Relaxed structures: ZrNb2MoN4

Films of ZrNb2MoN4 with (11-20) faces were cut to different thicknesses. Each has the bulk's composition, and bare surfaces. The in-plane lattice was held at the bulk's, and all atoms relaxed.

The (11-20) surface of ZrNb2MoN4 (P3m1), 4.5 Å film, relaxed in r2SCAN:
24
Lattice="11.1505 0 0 0 5.1799 0 0 0 15.98" pbc="T T F"
N 8.312 2.552 6.526
N 2.771 2.654 6.544
Zr 9.77 4.037 6.471
Nb 6.893 1.142 6.617
N 0.094 2.621 6.567
N 5.547 2.591 6.579
Nb 4.18 4.034 6.594
Mo 1.458 1.155 6.852
N 5.572 0.021 7.99
N 8.311 0.002 7.99
Nb 4.165 1.588 7.99
Zr 9.756 1.637 7.99
Mo 1.395 3.639 7.99
Nb 6.958 3.605 7.99
N 2.951 5.03 7.99
N 11.071 5.065 7.99
Mo 1.458 1.155 9.128
Nb 6.893 1.142 9.363
N 0.094 2.621 9.413
N 5.547 2.591 9.401
N 2.771 2.654 9.436
Nb 4.18 4.034 9.386
N 8.312 2.552 9.454
Zr 9.77 4.037 9.509

The (11-20) surface of ZrNb2MoN4 (P3m1), 4.5 Å film, relaxed in PBEsol:
24
Lattice="10.9911 0 0 0 5.1619 0 0 0 15.98" pbc="T T F"
N 2.731 2.628 6.548
N 8.186 2.564 6.54
Zr 9.628 4.052 6.484
Nb 6.81 1.124 6.629
N 0.102 2.614 6.574
N 5.466 2.579 6.583
Nb 4.121 4.039 6.607
Mo 1.429 1.142 6.829
N 5.481 0.01 7.99
Nb 4.094 1.59 7.99
Zr 9.627 1.63 7.99
Mo 1.377 3.598 7.99
Nb 6.862 3.578 7.99
N 2.87 5.02 7.99
N 10.937 5.041 7.99
N 8.201 5.156 7.99
Mo 1.429 1.142 9.151
Nb 6.81 1.124 9.351
N 0.102 2.614 9.406
N 2.731 2.628 9.432
N 5.466 2.579 9.397
N 8.186 2.564 9.44
Nb 4.121 4.039 9.373
Zr 9.628 4.052 9.496

The (11-20) surface of ZrNb2MoN4 (P3m1), 6.0 Å film, relaxed in r2SCAN:
32
Lattice="11.1505 0 0 0 5.1799 0 0 0 17.4701" pbc="T T F"
Zr 9.892 4.053 6.409
N 2.765 2.603 6.517
N 8.326 2.6 6.501
Nb 6.945 1.189 6.629
N 0.115 2.563 6.571
N 5.531 2.609 6.592
Nb 4.066 4.066 6.634
Mo 1.471 1.09 6.79
N 5.548 0.038 7.94
N 8.304 0.03 7.877
Nb 6.948 3.588 7.942
N 0.013 5.08 7.925
Nb 4.149 1.65 7.95
Zr 9.765 1.665 7.955
Mo 1.407 3.505 7.983
N 2.81 5.111 8.037
N 2.81 2.521 9.433
Mo 1.407 0.915 9.487
Nb 6.948 0.998 9.528
N 0.013 2.49 9.545
N 5.548 2.628 9.53
Nb 4.149 4.24 9.52
Zr 9.765 4.255 9.515
N 8.304 2.62 9.593
Mo 1.471 3.68 10.68
Nb 4.066 1.476 10.836
Nb 6.945 3.779 10.841
N 5.531 0.019 10.878
N 0.115 5.153 10.899
N 2.765 0.013 10.953
N 8.326 0.01 10.969
Zr 9.892 1.463 11.061

The (11-20) surface of ZrNb2MoN4 (P3m1), 6.0 Å film, relaxed in PBEsol:
32
Lattice="10.9911 0 0 0 5.1619 0 0 0 17.4701" pbc="T T F"
Zr 9.715 4.063 6.424
N 2.722 2.593 6.523
N 8.2 2.596 6.51
Nb 6.848 1.144 6.631
N 0.109 2.575 6.562
N 5.461 2.593 6.594
Nb 4.031 4.064 6.649
Mo 1.441 1.091 6.797
N 8.189 0.019 7.896
N 0.025 5.08 7.946
N 5.475 0.027 7.954
Nb 4.092 1.639 7.952
Zr 9.626 1.658 7.95
Mo 1.387 3.502 7.98
Nb 6.855 3.55 7.953
N 2.764 5.101 8.04
N 2.764 2.521 9.43
Mo 1.387 0.921 9.49
Nb 6.855 0.969 9.517
N 0.025 2.499 9.524
N 5.475 2.608 9.516
Nb 4.092 4.22 9.519
Zr 9.626 4.239 9.52
N 8.189 2.6 9.574
Mo 1.441 3.672 10.674
Nb 4.031 1.483 10.821
Nb 6.848 3.725 10.839
N 2.722 0.012 10.947
N 5.461 0.012 10.876
N 0.109 5.156 10.908
N 8.2 0.015 10.96
Zr 9.715 1.482 11.046

The (11-20) surface of ZrNb2MoN4 (P3m1), 7.5 Å film, relaxed in r2SCAN:
40
Lattice="11.1505 0 0 0 5.1799 0 0 0 18.9601" pbc="T T F"
Zr 9.887 4.063 6.401
N 0.139 2.592 6.524
N 8.309 2.595 6.454
Nb 6.917 1.174 6.59
N 2.765 2.612 6.594
N 5.515 2.6 6.584
Nb 4.088 4.091 6.637
Mo 1.451 1.082 6.763
N 8.294 0.021 7.861
Zr 9.774 1.691 7.893
N 5.554 0.012 7.972
Nb 4.143 1.664 7.989
Mo 1.399 3.519 8.001
Nb 6.962 3.548 7.951
N 0.079 5.138 7.962
N 2.772 5.126 8.047
Mo 1.39 0.775 9.48
Nb 6.962 0.902 9.48
N 0.079 2.543 9.48
N 2.803 2.547 9.48
N 5.558 2.594 9.48
N 8.296 2.617 9.48
Nb 4.207 4.285 9.48
Zr 9.742 4.278 9.48
N 2.772 5.126 10.913
N 5.554 0.012 10.988
Nb 4.143 1.664 10.971
Mo 1.399 3.519 10.959
Nb 6.962 3.548 11.009
N 0.079 5.138 10.998
N 8.294 0.021 11.099
Zr 9.774 1.691 11.067
Mo 1.451 1.082 12.197
Nb 4.088 4.091 12.323
Nb 6.917 1.174 12.37
N 0.139 2.592 12.436
N 2.765 2.612 12.366
N 5.515 2.6 12.377
N 8.309 2.595 12.506
Zr 9.887 4.063 12.559

The (11-20) surface of ZrNb2MoN4 (P3m1), 7.5 Å film, relaxed in PBEsol:
40
Lattice="10.9911 0 0 0 5.1619 0 0 0 18.9601" pbc="T T F"
Zr 9.708 4.065 6.415
N 0.132 2.598 6.53
N 8.182 2.591 6.47
Nb 6.813 1.13 6.603
N 2.723 2.606 6.595
N 5.443 2.589 6.581
Nb 4.056 4.088 6.653
Mo 1.431 1.087 6.776
N 8.188 0.009 7.88
Zr 9.631 1.681 7.901
N 5.482 0.01 7.986
Nb 4.088 1.659 7.992
Mo 1.379 3.509 8.008
Nb 6.864 3.52 7.956
N 0.075 5.124 7.969
N 2.732 5.117 8.053
Mo 1.365 0.781 9.48
Nb 6.868 0.889 9.48
N 0.084 2.546 9.48
N 2.754 2.55 9.48
N 5.481 2.576 9.48
N 8.183 2.595 9.48
Nb 4.151 4.268 9.48
Zr 9.606 4.269 9.48
N 2.732 5.117 10.907
N 5.482 0.01 10.974
Nb 4.088 1.659 10.968
Mo 1.379 3.509 10.952
Nb 6.864 3.52 11.004
N 0.075 5.124 10.991
N 8.188 0.009 11.08
Zr 9.631 1.681 11.059
Mo 1.431 1.087 12.184
Nb 4.056 4.088 12.307
Nb 6.813 1.13 12.357
N 0.132 2.598 12.43
N 2.723 2.606 12.365
N 5.443 2.589 12.379
N 8.182 2.591 12.49
Zr 9.708 4.065 12.545
